Relaxed structures: ZnSe

In ZnSe, one Zn atom in 12 (site 1 of 3) was replaced by Al or Ag. All runs used one cell of 24 atoms, in which the atoms and the lattice relaxed.

ZnSe (R3m), relaxed in r2SCAN+D4:
{"group": "R3m", "cell": {"a": 3.986, "c": 29.418}, "sites": [["Se", "3a", 0, 0, 0.4722], ["Se", "3a", 0, 0, 0.6946], ["Se", "3a", 0, 0, 0.9167], ["Zn", "3a", 0, 0, 0.5554], ["Zn", "3a", 0, 0, 0.7776], ["Zn", "3a", 0, 0, 0]]}

Al substituting for Zn (site 1 of 3) in ZnSe (R3m), 1 in 12, relaxed in r2SCAN:
{"group": "R3m", "cell": {"a": 8.051, "c": 29.646}, "sites": [["Al", "3a", 0, 0, 0.9997], ["Se", "3a", 0, 0, 0.0816], ["Se", "3a", 0, 0, 0.3048], ["Se", "3a", 0, 0, 0.5297], ["Se", "9b", 0.0023, 0.5012, 0.0836], ["Se", "9b", 0.1671, 0.3343, 0.8607], ["Se", "9b", 0.1682, 0.3364, 0.6392], ["Zn", "3a", 0, 0, 0.2217], ["Zn", "3a", 0, 0, 0.4464], ["Zn", "9b", 0.0041, 0.5021, 0.4441], ["Zn", "9b", 0.0061, 0.5031, 0.0011], ["Zn", "9b", 0.1682, 0.3363, 0.5546]]}

Al substituting for Zn (site 1 of 3) in ZnSe (R3m), 1 in 12, relaxed in PBEsol:
{"group": "R3m", "cell": {"a": 8.005, "c": 29.47}, "sites": [["Al", "3a", 0, 0, 0.0004], ["Se", "3a", 0, 0, 0.4704], ["Se", "3a", 0, 0, 0.6953], ["Se", "3a", 0, 0, 0.9178], ["Se", "9b", 0.0008, 0.5004, 0.6943], ["Se", "9b", 0.001, 0.5005, 0.4726], ["Se", "9b", 0.1678, 0.3357, 0.2496], ["Zn", "3a", 0, 0, 0.5536], ["Zn", "3a", 0, 0, 0.7784], ["Zn", "9b", 0.0029, 0.5014, 0.7788], ["Zn", "9b", 0.1687, 0.3374, 0.8892], ["Zn", "9b", 0.1697, 0.3395, 0.3322]]}

Al substituting for Zn (site 1 of 3) in ZnSe (R3m), 1 in 12, relaxed in r2SCAN+D4:
{"group": "R3m", "cell": {"a": 8.018, "c": 29.536}, "sites": [["Al", "3a", 0, 0, 0.9997], ["Se", "3a", 0, 0, 0.0817], ["Se", "3a", 0, 0, 0.3047], ["Se", "3a", 0, 0, 0.5297], ["Se", "9b", 0.0024, 0.5012, 0.0836], ["Se", "9b", 0.1671, 0.3343, 0.8607], ["Se", "9b", 0.168, 0.3361, 0.6392], ["Zn", "3a", 0, 0, 0.2217], ["Zn", "3a", 0, 0, 0.4464], ["Zn", "9b", 0.004, 0.502, 0.4442], ["Zn", "9b", 0.0061, 0.503, 0.0011], ["Zn", "9b", 0.1681, 0.3362, 0.5547]]}

Ag substituting for Zn (site 1 of 3) in ZnSe (R3m), 1 in 12, relaxed in r2SCAN:
{"group": "R3m", "cell": {"a": 8.004, "c": 29.836}, "sites": [["Ag", "3a", 0, 0, 0.9995], ["Se", "3a", 0, 0, 0.475], ["Se", "3a", 0, 0, 0.6943], ["Se", "3a", 0, 0, 0.9127], ["Se", "9b", 0.0023, 0.5012, 0.917], ["Se", "9b", 0.1673, 0.3346, 0.8047], ["Se", "9b", 0.1734, 0.3469, 0.03], ["Zn", "3a", 0, 0, 0.5574], ["Zn", "3a", 0, 0, 0.7774], ["Zn", "9b", 0.0008, 0.5004, 0.9995], ["Zn", "9b", 0.001, 0.5005, 0.554], ["Zn", "9b", 0.1688, 0.3376, 0.1114]]}

Ag substituting for Zn (site 1 of 3) in ZnSe (R3m), 1 in 12, relaxed in PBEsol:
{"group": "R3m", "cell": {"a": 7.952, "c": 29.652}, "sites": [["Ag", "3a", 0, 0, 0.9994], ["Se", "3a", 0, 0, 0.4749], ["Se", "3a", 0, 0, 0.6943], ["Se", "3a", 0, 0, 0.9133], ["Se", "9b", 0.0024, 0.5012, 0.917], ["Se", "9b", 0.1673, 0.3345, 0.8047], ["Se", "9b", 0.1725, 0.3449, 0.0298], ["Zn", "3a", 0, 0, 0.5574], ["Zn", "3a", 0, 0, 0.7773], ["Zn", "9b", 0.0011, 0.5005, 0.554], ["Zn", "9b", 0.0012, 0.5006, 0.9995], ["Zn", "9b", 0.1688, 0.3376, 0.1113]]}

Ag substituting for Zn (site 1 of 3) in ZnSe (R3m), 1 in 12, relaxed in r2SCAN+D4:
{"group": "R3m", "cell": {"a": 7.972, "c": 29.728}, "sites": [["Ag", "3a", 0, 0, 0.9994], ["Se", "3a", 0, 0, 0.475], ["Se", "3a", 0, 0, 0.6943], ["Se", "3a", 0, 0, 0.9127], ["Se", "9b", 0.0024, 0.5012, 0.917], ["Se", "9b", 0.1673, 0.3346, 0.8047], ["Se", "9b", 0.1734, 0.3468, 0.03], ["Zn", "3a", 0, 0, 0.5574], ["Zn", "3a", 0, 0, 0.7774], ["Zn", "9b", 0.0008, 0.5004, 0.9995], ["Zn", "9b", 0.0008, 0.5004, 0.554], ["Zn", "9b", 0.1688, 0.3376, 0.1114]]}
